Tetragonal CaCuGaAl2 from first principles

This crystal was modelled from CaPtGaAl2 (I4mm) by replacing Pt by Cu.

How was it computed?
The geometry is from r2SCAN (our DFT code, 500 eV cutoff) under symmetry constraints. Values from the hybrid HSE06 (our DFT code) follow a separate relaxation.

Computing times, on virtual CPUs of a shared AMD EPYC server
Method | k-points | One run
r2SCAN (our DFT code) | 10×10×10 | 58 s on 1 CPU
SCAN+rVV10 (VASP) | 10×10×10 | not given
MS2 (GPAW) | 10×10×10 | not given
HSE06 (our DFT code) | 8×8×8 | 62 s on 4 CPUs
One run is the wall time to compute the 5-atom cell from scratch, at fixed geometry with those k-points, plus any analysis of its bands, orbitals and charges, which differs between methods.

The plasma energy is the unscreened one, from the bands' slopes on the Fermi surface, which was sampled on a fine grid of its own, and not on the k-mesh. It is not the plasmon's energy, which is shifted by transitions between bands. Among metals that have been measured, Drude fits to optical data mostly come within 10% of such values for simple and noble metals. They are up to about 40% lower for transition metals and their compounds, and lower still for strongly correlated ones. The mean over directions is a root mean square. The resistivity is only the part that phonons cause in a perfect, ordered crystal, by the Boltzmann equation with harmonic phonons and no thermal expansion. In tests, half of 74 compounds measured 1.1 to 2 times r2SCAN's value, or 1.2 to 2.1 times PBEsol's, in part from their defects. A quarter measured more, carbides often several times as much, and a few about a third less than was computed. The mean over directions is the inverse of the mean conductivity, and is near a polycrystal's value. HSE06 tends to make a metal's bands too wide and its moments too large, so a GGA is often nearer to measurement.

Where are the atoms?
The crystal is tetragonal (I4mm). Its primitive cell in fractional coordinates:
a, b, c = 4.099, 4.099, 6.208 Å; α, β, γ = 109.28°, 70.72°, 90°
Al 0.7521 0.7479 0.4958
Al 0.2521 0.2479 0.4958
Ca 0.9966 0.0034 0.0069
Ga 0.5998 0.4002 0.8004
Cu 0.3791 0.6209 0.2418

What is known of its stability?
At 0 K, r2SCAN finds no imaginary vibration in a supercell of 135 atoms.

What does the calculation predict?
Formation energy (eV/atom): r2SCAN gives −0.429, HSE06 gives −0.392
Volume per atom (Å³): r2SCAN gives 18.45, HSE06 gives 18.78
Resistivity from phonons at 300 K (mean over directions), in μΩ cm: r2SCAN gives 9.1
Drude plasma energy (mean over directions), in eV: r2SCAN gives 5.86

It has no band gap in r2SCAN. It has none in HSE06 either.